Relaxed structures: Co2B

Films of Co2B with (101) faces were cut to different thicknesses. Each has the bulk's composition, and bare surfaces. The in-plane lattice was held at the bulk's, and all atoms relaxed.

The (101) surface of Co2B (I4/mcm), 4.8 Å film, spin-polarized, relaxed in PBEsol (VASP):
9
Lattice="4.0457 0.0031 0 -1.0796 3.899 0 0 0 16.7147" pbc="T T F"
Co 2.554 2.178 6.606
B 0.537 2.644 6.827
Co 0.607 0.586 7.035
Co 2.659 0.032 8.037
B 1.618 1.833 8.357
Co -0.397 2.354 8.678
Co 0.687 0.525 9.679
B 2.688 1.009 9.887
Co 1.699 2.827 10.108

The (101) surface of Co2B (I4/mcm), 6.4 Å film, spin-polarized, relaxed in PBEsol (VASP):
12
Lattice="4.0457 0.0031 0 -1.0796 3.899 0 0 0 18.3077" pbc="T T F"
Co 2.562 2.183 6.579
B 0.555 2.642 6.847
Co 0.607 0.574 7.036
Co 2.672 0.032 8.067
B 1.611 1.85 8.334
Co -0.415 2.347 8.635
Co 0.702 0.514 9.673
B 2.721 1.013 9.974
Co 1.661 2.831 10.241
Co -0.32 2.287 11.271
B 3.778 0.221 11.461
Co 1.77 0.681 11.729

The (101) surface of Co2B (I4/mcm), 8.0 Å film, spin-polarized, relaxed in PBEsol (VASP):
15
Lattice="4.0457 0.0031 0 -1.0796 3.899 0 0 0 19.9008" pbc="T T F"
Co 2.561 2.187 6.592
B 0.557 2.63 6.847
Co 0.615 0.57 7.042
Co 2.676 0.032 8.057
B 1.619 1.84 8.356
Co -0.4 2.338 8.638
Co 0.697 0.502 9.693
B 2.701 1.012 9.95
Co 1.666 2.844 10.208
Co -0.317 2.275 11.263
B 3.788 0.192 11.544
Co 1.763 0.726 11.844
Co 1.753 2.783 12.859
B -0.293 3.276 13.053
Co -0.176 1.188 13.309
